Mo5Pt (Cmmm)

This crystal was modelled from V5Pt (Cmmm) by replacing V by Mo.

The DFT code relaxed the cell in r2SCAN, with the DFT code's soft PAW datasets, plane waves to 500 eV, Gaussian smearing of 0.1 eV. A copy was also relaxed with PBEsol.

Computing times, on virtual CPUs of a shared AMD EPYC server
Method | k-points | One run
r2SCAN | 10×10×13 | 77 s on 1 CPU
PBEsol | 10×10×13 | 55 s on 1 CPU
r2SCAN+SOC | 10×10×13 | 80 s on 4 CPUs
HSE06 | 8×8×11 | 51 s on 8 CPUs
One run is the wall time to compute the 6-atom cell from scratch, at fixed geometry with those k-points, plus any analysis of its bands, orbitals and charges, which differs between methods.

A machine-learned potential finds that this structure, once disturbed, distorts and gains at least 24 meV per atom. The plasma energy is the unscreened one, from the bands' slopes on the Fermi surface, which was sampled on a fine grid of its own, and not on the k-mesh. It is not the plasmon's energy, which is shifted by transitions between bands. Among metals that have been measured, Drude fits to optical data mostly come within 10% of such values for simple and noble metals. They are up to about 40% lower for transition metals and their compounds, and lower still for strongly correlated ones. The mean over directions is a root mean square. Spin-orbit coupling can matter with Pt: in tests on metals with 5d elements, it lowered the plasma energy by 5% typically and 17% at most. The product ρλ of resistivity and mean free path follows from the Fermi surface alone, which was sampled on a fine grid of its own, and not on the k-mesh. It assumes one mean free path λ for all electrons, and gives neither ρ nor λ by itself. The smaller it is, the less resistivity a thin film's or wire's surfaces add. As a guide to real films it is rough: among metals that have been measured, fits to resistivity against thickness match it for some, and are larger for most, at times tenfold. The mean over directions is a harmonic one. Spin-orbit coupling can matter with Pt: in tests on W and Pt, it raised ρλ by 10 to 25%.

The crystal is orthorhombic (Cmmm). Its primitive cell in extended XYZ format, in Å:
6
Lattice="2.1632 -6.501 0 2.1632 6.501 0 0 0 3.3241" pbc="T T T"
Mo 0 0 0
Mo 2.163 -2.219 0
Mo 2.163 2.219 0
Mo 2.163 -4.423 1.662
Mo 2.163 4.423 1.662
Pt 2.163 0 1.662

Property | Method and value
Formation energy (eV/atom) | r2SCAN gives 0.043, PBEsol gives 0.033
Volume per atom (Å³) | r2SCAN gives 15.58, PBEsol gives 15.29
Drude plasma energy (mean over directions), in eV | r2SCAN gives 4.96, PBEsol gives 5.03
Resistivity times mean free path, ρλ (mean over directions), in 10⁻¹⁶ Ω m² | r2SCAN gives 8.55, PBEsol gives 8.45

It has no band gap in r2SCAN, and the states at the Fermi level are mainly Mo d. It has none in HSE06 either.

At 0 K, PBEsol finds no imaginary vibration at the zone centre. In r2SCAN it is unstable against its elements.